Crystal record: Ge2SiP3 (Cm)

The starting structure is that of GeP (C2/m), with 1/3 of the Ge replaced by Si in one ordered arrangement.

How was it computed?
GPAW relaxed the cell in PBE+D3(BJ), with GPAW's PBE PAW data sets, plane waves to 350 eV, Gaussian smearing of 0.02 eV, D3(BJ) dispersion. That geometry also served for the hybrid HSE06@PBE (GPAW). A copy was also relaxed with the machine-learned potential SevenNet-l3i5+D3(BJ).

Computing times, on virtual CPUs of a shared server
Method | k-points | One run
PBE+D3(BJ) (GPAW) | 7×7×3 | 2.5 min on 2 CPUs
r2SCAN+rVV10 (VASP) | 7×7×3 | not given
HSE06@PBE (GPAW) | 4×4×2 | 5.4 min on 2 CPUs
SevenNet-l3i5+D3(BJ) | n/a | under 1 s on 1 CPU
One run is the wall time to compute the 12-atom cell from scratch, at fixed geometry with those k-points, plus any analysis of its bands, orbitals and charges, which differs between methods.

The formation energy's elemental references include orthorhombic P.

What does the calculation predict?
Method | Band gap (eV) | Formation energy (eV/atom) | Volume per atom (Å³) | Bulk modulus (GPa)
PBE+D3(BJ) | 0.26 | −0.054 | 19.53 | n/a
HSE06@PBE | 0.71 | n/a | n/a | n/a
SevenNet-l3i5+D3(BJ) | n/a | −0.052 | 19.93 | 27

What is known of its stability?
At 0 K, SevenNet-l3i5+D3(BJ) finds no imaginary vibration in a supercell of 24 atoms.

Where are the atoms?
The crystal is monoclinic, Cm (No. 8), with a = 14.598 Å, b = 3.624 Å, c = 8.978 Å, β = 99.3°. Its sites are Si 2a (0.2494, 0, 0.219), 2a (0.0696, 0, 0.596); P 2a (0.0313, 0, 0.835), 2a (0.9697, 0, 0.163), 2a (0.3566, 0, 0.803), 2a (0.6512, 0, 0.196), 2a (0.6562, 0, 0.541), 2a (0.3331, 0, 0.455); Ge 2a (0.6276, 0, 0.931), 2a (0.3731, 0, 0.071), 2a (0.7527, 0, 0.779), 2a (0.9295, 0, 0.410). Si has 1 Ge at 2.41 to 2.42 and 3 P at 2.27 to 2.31 Å.